TiTaCo2Ge2 (P4mm)

TiTaCo2Ge2 was derived from TiTaV2Ge2 (P4mm) by replacing V by Co.

How was it computed?
Structure relaxed by r2SCAN in our DFT code. Also run on that structure: PBEsol+SOC (VASP). Relaxed separately: PBEsol (our DFT code) and the machine-learned potential SevenNet-0.

Computing times, on virtual CPUs of a shared Intel Xeon server
Method | k-points | One run
r2SCAN (our DFT code) | 11×11×5 | 2.1 min on 1 CPU
PBEsol (our DFT code) | 11×11×5 | 87 s on 1 CPU
PBEsol+SOC (VASP) | 11×11×5 | not given
r2SCAN (our DFT code, second run) | 11×11×5 | 80 s on 1 CPU
MS-B86bl (VASP) | 11×11×5 | not given
SevenNet-0 | n/a | under 1 s on 1 CPU
PBEsol+DMFT (w2dynamics) | 12×12×6 | not given
One run is the wall time to compute the 6-atom cell from scratch, at fixed geometry with those k-points, plus any analysis of its bands, orbitals and charges, which differs between methods. DMFT's k-points and times are for primitive cells, which can have fewer atoms, and one run covers its bands and all the iterations of its loop.

The properties listed below are for a state with no moment on Co. The density of states is a broadened average over interpolated bands, and can be 20% or more from the value at the Fermi level itself.

Where are the atoms?
data_TiTaCo2Ge2
_symmetry_space_group_name_H-M 'P4mm'
_symmetry_Int_Tables_number 99
_cell_length_a 3.67
_cell_length_b 3.67
_cell_length_c 6.182
_cell_angle_alpha 90
_cell_angle_beta 90
_cell_angle_gamma 90
loop_
_atom_site_label
_atom_site_fract_x
_atom_site_fract_y
_atom_site_fract_z
Ti1 0 0 0.9555
Co1 0 0.5 0.6368
Ge1 0 0 0.3883
Ge2 0.5 0.5 0.8823
Ta1 0.5 0.5 0.3115

What does the calculation predict?
Property | Method and value
Formation energy (eV/atom) | r2SCAN gives −0.436, PBEsol gives −0.554, SevenNet-0 gives −0.532
Volume per atom (Å³) | r2SCAN gives 13.88, PBEsol gives 13.70, SevenNet-0 gives 14.39
Bulk modulus (GPa) | PBEsol gives 198
Density of states at E_F (states/eV per atom) | r2SCAN gives 0.50, PBEsol gives 0.55, PBEsol+SOC gives 0.57
Shear modulus (GPa) | PBEsol gives 97
Debye temperature from elasticity (K) | PBEsol gives 434
Highest phonon at Γ (cm⁻¹) | r2SCAN gives 321, PBEsol gives 323, SevenNet-0 gives 258

It has no band gap in r2SCAN, and the states at the Fermi level are mainly Co d and Ti d. Dynamical mean-field theory (PBEsol+DMFT in w2dynamics; U = 7.3 eV and J = 0.88 eV on Co d; U = 3.7 eV and J = 0.57 eV on Ti d) describes the paramagnet at 600 K. Such results depend on U and J. The paramagnet is a Fermi liquid. It has a mass enhancement of 1.3 and no large unscreened d moment.

What is known of its stability?
At 0 K, r2SCAN finds no imaginary vibration at the zone centre, though SevenNet-0 finds it unstable against strain.